Relaxed structures: RuP2

Hydrostatic pressure was applied to RuP2. The atoms and the lattice relaxed at each pressure.

RuP2 (Pnnm), at 4 GPa, relaxed in PBEsol (ABINIT):
{"group": "Pnnm", "cell": {"a": 5.088, "b": 5.848, "c": 2.84}, "sites": [["P", "4g", 0.1618, 0.3717, 0], ["Ru", "2a", 0, 0, 0]]}

RuP2 (Pnnm), at 8 GPa, relaxed in PBEsol (ABINIT):
{"group": "Pnnm", "cell": {"a": 5.065, "b": 5.819, "c": 2.817}, "sites": [["P", "4g", 0.1613, 0.3716, 0], ["Ru", "2a", 0, 0, 0]]}

RuP2 (Pnnm), at 12 GPa, relaxed in PBEsol (ABINIT):
{"group": "Pnnm", "cell": {"a": 5.043, "b": 5.792, "c": 2.797}, "sites": [["P", "4g", 0.1607, 0.3715, 0], ["Ru", "2a", 0, 0, 0]]}
